Relaxed structures: Si3N4

In Si3N4, every Si atom was replaced by Ge or Sn. Each began in the structure of Si3N4, and the atoms and the lattice relaxed within its symmetry.

Sn3N4 (I-43d), relaxed in PBE (VASP):
{"group": "I-43d", "cell": {"a": 7.538}, "sites": [["N", "16c", 0.0104, 0.4896, 0.5104], ["Sn", "12a", 0, 0.25, 0.375]]}
